Relaxed structures: TiVGe

Films of TiVGe were cut with (001), (100) or (101) faces. Each has the bulk's composition, and bare surfaces. Indices refer to the conventional cell of the ordered crystal (P4/nmm). The in-plane lattice was held at the bulk's, and all atoms relaxed.

TiVGe (P4/nmm), relaxed in r2SCAN+rVV10 (our DFT code):
{"group": "P4/nmm", "origin": 2, "cell": {"a": 3.562, "c": 7.019}, "sites": [["Ge", "2c", 0.25, 0.25, 0.2641], ["Ti", "2c", 0.25, 0.25, 0.6383], ["V", "2a", 0.25, 0.75, 0]]}

The (001) surface of TiVGe (P4/nmm), 14.0 Å film, spin-polarized, relaxed in r2SCAN (our DFT code):
12
Lattice="3.5722 0 0 0 3.5722 0 0 0 25.0547" pbc="T T F"
Ti 0 1.786 6.713
Ge 1.786 0 7.048
V 0 0 8.985
V 1.786 1.786 8.985
Ge 0 1.786 10.848
Ti 1.786 0 11.576
Ti 0 1.786 13.479
Ge 1.786 0 14.207
V 0 0 16.07
V 1.786 1.786 16.07
Ge 0 1.786 18.007
Ti 1.786 0 18.342

The (001) surface of TiVGe (P4/nmm), 14.0 Å film, spin-polarized, relaxed in PBEsol (Quantum ESPRESSO):
12
Lattice="3.5423 0 0 0 3.5423 0 0 0 25.0547" pbc="T T F"
Ti 0 1.771 6.772
Ge 1.771 0 7.078
V 0 0 9.001
V 1.771 1.771 9.001
Ge 0 1.771 10.863
Ti 1.771 0 11.58
Ti 0 1.771 13.475
Ge 1.771 0 14.192
V 0 0 16.053
V 1.771 1.771 16.053
Ge 0 1.771 17.977
Ti 1.771 0 18.283

The (001) surface of TiVGe (P4/nmm), 14.0 Å film, spin-polarized, relaxed in r2SCAN+rVV10 (our DFT code):
12
Lattice="3.5624 0 0 0 3.5624 0 0 0 25.0547" pbc="T T F"
Ti 0 1.781 6.717
Ge 1.781 0 7.06
V 0 0 8.993
V 1.781 1.781 8.993
Ge 0 1.781 10.853
Ti 1.781 0 11.578
Ti 0 1.781 13.476
Ge 1.781 0 14.202
V 0 0 16.062
V 1.781 1.781 16.062
Ge 0 1.781 17.995
Ti 1.781 0 18.337

The (100) surface of TiVGe (P4/nmm), 10.6 Å film, relaxed in r2SCAN (our DFT code):
18
Lattice="3.5722 0 0 0 7.0342 0 0 0 21.8576" pbc="T T F"
Ge 0 1.804 6.341
V 1.786 6.976 6.527
Ti 0 4.487 6.614
Ti 1.786 2.504 8.201
V 0 7.002 8.22
Ge 1.786 5.133 8.294
V 1.786 0.003 10.044
Ge 0 1.855 10.001
Ti 0 4.487 10.073
Ti 1.786 2.547 11.785
V 0 7.031 11.813
Ge 1.786 5.179 11.857
V 1.786 0.033 13.638
Ge 0 1.901 13.563
Ti 0 4.531 13.656
Ti 1.786 2.547 15.244
V 0 0.058 15.33
Ge 1.786 5.23 15.516

The (100) surface of TiVGe (P4/nmm), 10.6 Å film, relaxed in PBEsol (Quantum ESPRESSO):
18
Lattice="3.5423 0 0 0 6.9935 0 0 0 21.8576" pbc="T T F"
Ge 0 1.776 6.366
V 1.771 6.91 6.569
Ti 0 4.438 6.665
Ti 1.771 2.491 8.216
Ge 1.771 5.098 8.327
V 0 6.958 8.252
Ge 0 1.85 10.004
V 1.771 0.005 10.056
Ti 0 4.456 10.087
Ti 1.771 2.537 11.771
V 0 6.989 11.802
Ge 1.771 5.144 11.853
Ge 0 1.895 13.531
V 1.771 0.036 13.606
Ti 0 4.503 13.642
Ti 1.771 2.556 15.192
V 0 0.083 15.289
Ge 1.771 5.218 15.491

The (100) surface of TiVGe (P4/nmm), 10.6 Å film, relaxed in r2SCAN+rVV10 (our DFT code):
18
Lattice="3.5624 0 0 0 7.0185 0 0 0 21.8576" pbc="T T F"
Ge 0 1.8 6.347
V 1.781 6.954 6.527
Ti 0 4.48 6.614
Ti 1.781 2.498 8.207
V 0 6.987 8.224
Ge 1.781 5.121 8.299
V 1.781 0.002 10.046
Ge 0 1.851 10.002
Ti 0 4.477 10.074
Ti 1.781 2.542 11.784
V 0 7.016 11.812
Ge 1.781 5.167 11.855
V 1.781 0.032 13.633
Ge 0 1.898 13.559
Ti 0 4.52 13.651
Ti 1.781 2.538 15.244
V 0 0.064 15.331
Ge 1.781 5.219 15.511

The (101) surface of TiVGe (P4/nmm), 9.5 Å film, relaxed in r2SCAN (our DFT code):
18
Lattice="7.8893 0 0 0 3.5722 0 0 0 21.776" pbc="T T F"
Ti 1.516 0 6.779
V 6.313 0 7.13
Ge 3.899 0 7.5
Ge 0.022 1.786 7.653
V 5.485 1.786 8.596
Ti 2.406 1.786 8.898
Ti 7.704 0 9.601
V 4.655 0 10.089
Ge 2.182 0 10.799
Ge 6.348 1.786 10.977
V 3.874 1.786 11.687
Ti 0.825 1.786 12.175
Ti 6.124 0 12.878
V 3.045 0 13.18
Ge 0.618 0 14.123
Ge 4.631 1.786 14.275
V 2.217 1.786 14.645
Ti 7.013 1.786 14.997

The (101) surface of TiVGe (P4/nmm), 9.5 Å film, relaxed in PBEsol (Quantum ESPRESSO):
18
Lattice="7.8395 0 0 0 3.5423 0 0 0 21.776" pbc="T T F"
Ti 1.496 0 6.793
V 6.279 0 7.143
Ge 3.868 0 7.507
Ge 0.035 1.771 7.714
V 5.458 1.771 8.6
Ti 2.398 1.771 8.91
Ti 7.661 0 9.629
V 4.629 0 10.083
Ge 2.174 0 10.797
Ge 6.301 1.771 10.979
V 3.847 1.771 11.693
Ti 0.815 1.771 12.147
Ti 6.077 0 12.866
V 3.018 0 13.176
Ge 0.602 0 14.062
Ge 4.607 1.771 14.269
V 2.196 1.771 14.633
Ti 6.98 1.771 14.983

The (101) surface of TiVGe (P4/nmm), 9.5 Å film, relaxed in r2SCAN+rVV10 (our DFT code):
18
Lattice="7.8708 0 0 0 3.5624 0 0 0 21.776" pbc="T T F"
Ti 1.512 0 6.774
V 6.305 0 7.114
Ge 3.893 0 7.503
Ge 0.028 1.781 7.674
V 5.477 1.781 8.591
Ti 2.405 1.781 8.904
Ti 7.69 0 9.611
V 4.644 0 10.088
Ge 2.18 0 10.801
Ge 6.33 1.781 10.975
V 3.865 1.781 11.688
Ti 0.819 1.781 12.164
Ti 6.105 0 12.872
V 3.032 0 13.185
Ge 0.611 0 14.102
Ge 4.617 1.781 14.273
V 2.205 1.781 14.662
Ti 6.997 1.781 15.002
